CdZnAsCl (R3m)

This crystal was derived from CdZnAsI (R3m; itself made from CdTe by substitution) by replacing I by Cl.

The geometry is from PBE+D3(BJ) (GPAW, 550 eV cutoff) under symmetry constraints. Single-point runs followed with the hybrid r2SCAN0 (VASP). Values from PBEsol+D3(BJ) (VASP) follow a separate relaxation.

Computing times, on virtual CPUs of a shared server
Method | k-points | One run
PBE+D3(BJ) (GPAW) | 7×7×7 | 1.7 min on 2 CPUs
PBEsol+D3(BJ) (VASP) | 7×7×7 | not given
r2SCAN (VASP) | 7×7×7 | not given
r2SCAN0 (VASP) | 4×4×4 | not given
One run is the wall time to compute the 4-atom cell from scratch, at fixed geometry with those k-points, plus any analysis of its bands, orbitals and charges, which differs between methods.

A machine-learned potential finds that this structure, once disturbed, distorts and gains at least 47 meV per atom.

The crystal is trigonal (R3m). Its primitive cell in fractional coordinates:
a, b, c = 4.383, 4.383, 6.947 Å; α, β, γ = 108.39°, 108.39°, 60°
Zn 0.9901 0.9901 0.9702
As 0.8689 0.8689 0.6067
Cd 0.5207 0.5207 0.562
Cl 0.3703 0.3703 0.111

Zn has 1 As at 2.35 and 3 Cl at 2.69 Å; Cd has 3 As at 2.55 and 1 Cl at 2.92 Å.

Band gap (eV): PBE+D3(BJ) gives 0.00, r2SCAN0 gives 0.48, PBEsol+D3(BJ) gives 0.00
Formation energy (eV/atom): PBE+D3(BJ) gives −0.276, PBEsol+D3(BJ) gives −0.197
Volume per atom (Å³): PBE+D3(BJ) gives 26.90, PBEsol+D3(BJ) gives 25.52
Highest TO phonon at Γ (cm⁻¹): PBE+D3(BJ) gives 253, PBEsol+D3(BJ) gives 258

It has no band gap in PBE+D3(BJ).

At 0 K, PBE+D3(BJ) finds it unstable, with imaginary vibration at the zone centre (down to 49i cm⁻¹).